Cd5HgS5Se (Pm)

Cd5HgS5Se was modelled from Zn6S5Se (R3m; itself made from ZnS by substitution) by replacing Zn by Cd, then replacing 16.7% of the Cd by Hg in an ordered pattern.

The geometry is from r2SCAN (VASP, 450 eV cutoff) under symmetry constraints. Single-point runs followed with the hybrid HSE06 (VASP).

Computing times, on virtual CPUs of a shared AMD EPYC server
Method | k-points | One run
r2SCAN (VASP) | 5×3×1 | 3.8 min on 8 CPUs
HSE06 (VASP) | 3×2×1 | 4 min on 16 CPUs
One run is the wall time to compute the 24-atom cell from scratch, at fixed geometry with those k-points, plus any analysis of its bands, orbitals and charges, which differs between methods.

Spin-orbit coupling is left out of the properties listed below, though the crystal holds Hg. The formation energy's elemental references include the S8 molecule.

The crystal is monoclinic (Pm). Its primitive cell in POSCAR format:
Cd5HgS5Se
1.0
-2.1 -3.6373 0
-6.2891 3.631 -0.001
2.0938 -1.2089 -20.5605
S Hg Cd Se
10 2 10 2
Direct
0.5 0.0997 0.7977
0 0.5996 0.7968
0 0.0431 0.1246
0.5 0.5391 0.125
0.5 0.9298 0.291
0 0.4294 0.2894
0 0.3204 0.9609
0.5 0.8199 0.9608
0 0.8176 0.4542
0.5 0.3182 0.4538
0.5 0.0579 0.6731
0.5 0.8879 0.166
0 0.5589 0.6733
0 0.1646 0.4935
0.5 0.6649 0.4943
0 0.3888 0.1654
0 0.2797 0.8367
0.5 0.7787 0.8367
0 0.9996 0.0005
0.5 0.5001 0.0009
0 0.7753 0.33
0.5 0.2773 0.3297
0 0.2106 0.6227
0.5 0.7056 0.6234

Method | Band gap (eV) | Formation energy (eV/atom) | Volume per atom (Å³) | Harmonic-mean electron mass (m_e)
r2SCAN | 0.77 | −0.687 | 26.13 | 0.113
HSE06 | 1.32 | n/a | n/a | n/a

In r2SCAN the gap is direct in this ordered cell; the valence edge is mainly Se p; the conduction edge is mainly Cd s and S s. PBEsol in the program VASP disagrees on the band gap, giving 0.30 eV.

At 0 K, the machine-learned potential PET-OMAD-S finds no imaginary vibration in a supercell of 48 atoms.